Relaxed structures: PtIn2

In PtIn2, one Pt atom in 8 was replaced by As or Mo. All runs used one cell of 24 atoms, in which the atoms and the lattice relaxed.

As substituting for Pt in PtIn2 (Fm-3m), 1 in 8, relaxed in r2SCAN:
{"group": "Fm-3m", "cell": {"a": 12.884}, "sites": [["As", "4a", 0, 0, 0], ["In", "32f", 0.1229, 0.1229, 0.3771], ["In", "32f", 0.1315, 0.1315, 0.1315], ["Pt", "4b", 0, 0, 0.5], ["Pt", "24d", 0, 0.25, 0.25]]}

As substituting for Pt in PtIn2 (Fm-3m), 1 in 8, relaxed in PBEsol:
{"group": "Fm-3m", "cell": {"a": 12.819}, "sites": [["As", "4a", 0, 0, 0], ["In", "32f", 0.123, 0.123, 0.377], ["In", "32f", 0.1311, 0.1311, 0.1311], ["Pt", "4b", 0, 0, 0.5], ["Pt", "24d", 0, 0.25, 0.25]]}

As substituting for Pt in PtIn2 (Fm-3m), 1 in 8, relaxed in r2SCAN+SOC:
{"group": "Fm-3m", "cell": {"a": 12.871}, "sites": [["As", "4a", 0, 0, 0], ["In", "32f", 0.123, 0.123, 0.377], ["In", "32f", 0.1316, 0.1316, 0.1316], ["Pt", "4b", 0, 0, 0.5], ["Pt", "24d", 0, 0.25, 0.25]]}

As substituting for Pt in PtIn2 (Fm-3m), 1 in 8, relaxed in HSE06:
{"group": "Fm-3m", "cell": {"a": 12.881}, "sites": [["As", "4a", 0, 0, 0], ["In", "32f", 0.1227, 0.1227, 0.3773], ["In", "32f", 0.1315, 0.1315, 0.1315], ["Pt", "4b", 0, 0, 0.5], ["Pt", "24d", 0, 0.25, 0.25]]}

Mo substituting for Pt in PtIn2 (Fm-3m), 1 in 8, relaxed in r2SCAN:
{"group": "Fm-3m", "cell": {"a": 12.839}, "sites": [["In", "32f", 0.1248, 0.1248, 0.1248], ["In", "32f", 0.1251, 0.1251, 0.3749], ["Mo", "4a", 0, 0, 0], ["Pt", "4b", 0, 0, 0.5], ["Pt", "24d", 0, 0.25, 0.25]]}

Mo substituting for Pt in PtIn2 (Fm-3m), 1 in 8, relaxed in PBEsol:
{"group": "Fm-3m", "cell": {"a": 12.77}, "sites": [["In", "32f", 0.1248, 0.1248, 0.1248], ["In", "32f", 0.1251, 0.1251, 0.3749], ["Mo", "4a", 0, 0, 0], ["Pt", "4b", 0, 0, 0.5], ["Pt", "24d", 0, 0.25, 0.25]]}

Mo substituting for Pt in PtIn2 (Fm-3m), 1 in 8, relaxed in r2SCAN+SOC:
{"group": "Fm-3m", "cell": {"a": 12.83}, "sites": [["In", "32f", 0.125, 0.125, 0.125], ["In", "32f", 0.1251, 0.1251, 0.3749], ["Mo", "4a", 0, 0, 0], ["Pt", "4b", 0, 0, 0.5], ["Pt", "24d", 0, 0.25, 0.25]]}

Mo substituting for Pt in PtIn2 (Fm-3m), 1 in 8, relaxed in HSE06:
{"group": "Fm-3m", "cell": {"a": 12.839}, "sites": [["In", "32f", 0.1244, 0.1244, 0.1244], ["In", "32f", 0.1251, 0.1251, 0.3749], ["Mo", "4a", 0, 0, 0], ["Pt", "4b", 0, 0, 0.5], ["Pt", "24d", 0, 0.25, 0.25]]}
